Relaxed structures: HgZn2S2Se

In HgZn2S2Se, every Zn atom was replaced by Be, Mg or Cd. Each began in the structure of HgZn2S2Se, and the atoms and the lattice relaxed within its symmetry.

HgCd2S2Se (Imm2), held on the lattice of HgZn2S2Se, relaxed in PBEsol (VASP):
{"group": "Imm2", "cell": {"a": 3.93, "b": 11.954, "c": 5.64}, "sites": [["Cd", "4d", 0, 0.3275, 0.0071], ["Hg", "2a", 0, 0, 0.9791], ["S", "4d", 0, 0.1695, 0.7485], ["Se", "2b", 0, 0.5, 0.7597]]}
